Relaxed structures: WRh2

In WRh2, every W atom was replaced by V, Cr, Nb or Re. Each began in the structure of WRh2, and the atoms and the lattice relaxed within its symmetry.

WRh2 (Cmcm), relaxed in optB88-vdW (VASP):
{"group": "Cmcm", "cell": {"a": 2.77, "b": 14.295, "c": 4.402}, "sites": [["Rh", "4c", 0, 0.2244, 0.25], ["Rh", "4c", 0, 0.4445, 0.75], ["W", "4c", 0, 0.1122, 0.75]]}

WRh2 (Cmcm), relaxed in r2SCAN+rVV10 (our DFT code):
{"group": "Cmcm", "cell": {"a": 2.746, "b": 14.152, "c": 4.367}, "sites": [["Rh", "4c", 0, 0.2244, 0.25], ["Rh", "4c", 0, 0.4444, 0.75], ["W", "4c", 0, 0.112, 0.75]]}

WRh2 (Cmcm), relaxed in mBEEF (VASP):
{"group": "Cmcm", "cell": {"a": 2.733, "b": 14.103, "c": 4.344}, "sites": [["Rh", "4c", 0, 0.2248, 0.25], ["Rh", "4c", 0, 0.4443, 0.75], ["W", "4c", 0, 0.1119, 0.75]]}

WRh2 (Cmcm), relaxed in HSE06 (our DFT code):
{"group": "Cmcm", "cell": {"a": 2.751, "b": 14.109, "c": 4.348}, "sites": [["Rh", "4c", 0, 0.2252, 0.25], ["Rh", "4c", 0, 0.4445, 0.75], ["W", "4c", 0, 0.1121, 0.75]]}

WRh2 (Cmcm), relaxed in AM05 (SIESTA):
{"group": "Cmcm", "cell": {"a": 2.74, "b": 14.132, "c": 4.355}, "sites": [["Rh", "4c", 0, 0.2241, 0.25], ["Rh", "4c", 0, 0.4443, 0.75], ["W", "4c", 0, 0.1119, 0.75]]}

VRh2 (Cmcm), relaxed in PBEsol (our DFT code):
{"group": "Cmcm", "cell": {"a": 2.709, "b": 13.763, "c": 4.267}, "sites": [["Rh", "4c", 0, 0.2271, 0.25], ["Rh", "4c", 0, 0.4418, 0.75], ["V", "4c", 0, 0.1092, 0.75]]}

VRh2 (Cmcm), relaxed in r2SCAN+rVV10 (our DFT code):
{"group": "Cmcm", "cell": {"a": 2.725, "b": 13.697, "c": 4.293}, "sites": [["Rh", "4c", 0, 0.2302, 0.25], ["Rh", "4c", 0, 0.4412, 0.75], ["V", "4c", 0, 0.1078, 0.75]]}

VRh2 (Cmcm), relaxed in HSE06 (our DFT code):
{"group": "Cmcm", "cell": {"a": 2.743, "b": 13.497, "c": 4.307}, "sites": [["Rh", "4c", 0, 0.2353, 0.25], ["Rh", "4c", 0, 0.4405, 0.75], ["V", "4c", 0, 0.1061, 0.75]]}

CrRh2 (Cmcm), relaxed in HSE06 (our DFT code):
{"group": "Cmcm", "cell": {"a": 2.641, "b": 13.684, "c": 4.202}, "sites": [["Cr", "4c", 0, 0.1115, 0.75], ["Rh", "4c", 0, 0.225, 0.25], ["Rh", "4c", 0, 0.4447, 0.75]]}

NbRh2 (Cmcm), relaxed in PBEsol (our DFT code):
{"group": "Cmcm", "cell": {"a": 2.833, "b": 14.169, "c": 4.396}, "sites": [["Nb", "4c", 0, 0.1088, 0.75], ["Rh", "4c", 0, 0.2284, 0.25], ["Rh", "4c", 0, 0.4403, 0.75]]}

NbRh2 (Cmcm), relaxed in r2SCAN+rVV10 (our DFT code):
{"group": "Cmcm", "cell": {"a": 2.871, "b": 14.114, "c": 4.4}, "sites": [["Nb", "4c", 0, 0.1083, 0.75], ["Rh", "4c", 0, 0.2304, 0.25], ["Rh", "4c", 0, 0.4397, 0.75]]}

NbRh2 (Cmcm), relaxed in HSE06 (our DFT code):
{"group": "Cmcm", "cell": {"a": 2.956, "b": 13.87, "c": 4.339}, "sites": [["Nb", "4c", 0, 0.1087, 0.75], ["Rh", "4c", 0, 0.2332, 0.25], ["Rh", "4c", 0, 0.439, 0.75]]}

ReRh2 (Cmcm), relaxed in PBEsol (our DFT code):
{"group": "Cmcm", "cell": {"a": 2.695, "b": 14.126, "c": 4.321}, "sites": [["Re", "4c", 0, 0.1131, 0.75], ["Rh", "4c", 0, 0.2234, 0.25], ["Rh", "4c", 0, 0.4465, 0.75]]}

ReRh2 (Cmcm), relaxed in optB88-vdW (VASP):
{"group": "Cmcm", "cell": {"a": 2.726, "b": 14.302, "c": 4.371}, "sites": [["Re", "4c", 0, 0.1133, 0.75], ["Rh", "4c", 0, 0.2234, 0.25], ["Rh", "4c", 0, 0.4466, 0.75]]}

ReRh2 (Cmcm), relaxed in r2SCAN+rVV10 (our DFT code):
{"group": "Cmcm", "cell": {"a": 2.696, "b": 14.151, "c": 4.329}, "sites": [["Re", "4c", 0, 0.1132, 0.75], ["Rh", "4c", 0, 0.2233, 0.25], ["Rh", "4c", 0, 0.4466, 0.75]]}

ReRh2 (Cmcm), relaxed in mBEEF (VASP):
{"group": "Cmcm", "cell": {"a": 2.68, "b": 14.079, "c": 4.3}, "sites": [["Re", "4c", 0, 0.1132, 0.75], ["Rh", "4c", 0, 0.2242, 0.25], ["Rh", "4c", 0, 0.4465, 0.75]]}

ReRh2 (Cmcm), relaxed in HSE06 (our DFT code):
{"group": "Cmcm", "cell": {"a": 2.692, "b": 14.113, "c": 4.309}, "sites": [["Re", "4c", 0, 0.1134, 0.75], ["Rh", "4c", 0, 0.224, 0.25], ["Rh", "4c", 0, 0.4465, 0.75]]}

ReRh2 (Cmcm), relaxed in AM05 (SIESTA):
{"group": "Cmcm", "cell": {"a": 2.692, "b": 14.102, "c": 4.317}, "sites": [["Re", "4c", 0, 0.113, 0.75], ["Rh", "4c", 0, 0.2234, 0.25], ["Rh", "4c", 0, 0.4465, 0.75]]}

NbRh2 (Cmcm), held on the lattice of WRh2, relaxed in r2SCAN (our DFT code):
{"group": "Cmcm", "cell": {"a": 2.754, "b": 14.19, "c": 4.379}, "sites": [["Nb", "4c", 0, 0.1091, 0.75], ["Rh", "4c", 0, 0.2272, 0.25], ["Rh", "4c", 0, 0.4407, 0.75]]}

NbRh2 (Cmcm), held on the lattice of WRh2, relaxed in PBEsol (our DFT code):
{"group": "Cmcm", "cell": {"a": 2.742, "b": 14.142, "c": 4.357}, "sites": [["Nb", "4c", 0, 0.1095, 0.75], ["Rh", "4c", 0, 0.2258, 0.25], ["Rh", "4c", 0, 0.441, 0.75]]}

NbRh2 (Cmcm), held on the lattice of WRh2, relaxed in r2SCAN+rVV10 (our DFT code):
{"group": "Cmcm", "cell": {"a": 2.745, "b": 14.151, "c": 4.367}, "sites": [["Nb", "4c", 0, 0.1092, 0.75], ["Rh", "4c", 0, 0.2268, 0.25], ["Rh", "4c", 0, 0.4408, 0.75]]}

NbRh2 (Cmcm), held on the lattice of WRh2, relaxed in HSE06 (our DFT code):
{"group": "Cmcm", "cell": {"a": 2.751, "b": 14.11, "c": 4.348}, "sites": [["Nb", "4c", 0, 0.1088, 0.75], ["Rh", "4c", 0, 0.2295, 0.25], ["Rh", "4c", 0, 0.4406, 0.75]]}
